Relaxed structures: PtMn

Shear strain was applied to PtMn between [100] and [001]. The strain is the decrease of the right angle between them, in hundredths of a radian. Only the atoms relaxed in the strained cells.

PtMn (P4/mmm), +1.5% shear strain between [100] and [001], spin-polarized, relaxed in PBE (GPAW):
{"group": "P2/m", "cell": {"a": 2.795, "b": 2.795, "c": 3.742, "beta": 90.86}, "sites": [["Mn", "1a", 0, 0, 0], ["Pt", "1h", 0.5, 0.5, 0.5]]}

PtMn (P4/mmm), +3% shear strain between [100] and [001], spin-polarized, relaxed in PBE (GPAW):
{"group": "P2/m", "cell": {"a": 2.795, "b": 2.795, "c": 3.742, "beta": 91.72}, "sites": [["Mn", "1a", 0, 0, 0], ["Pt", "1h", 0.5, 0.5, 0.5]]}

PtMn (P4/mmm), +4.5% shear strain between [100] and [001], spin-polarized, relaxed in PBE (GPAW):
{"group": "P2/m", "cell": {"a": 2.796, "b": 2.795, "c": 3.742, "beta": 92.58}, "sites": [["Mn", "1a", 0, 0, 0], ["Pt", "1h", 0.5, 0.5, 0.5]]}
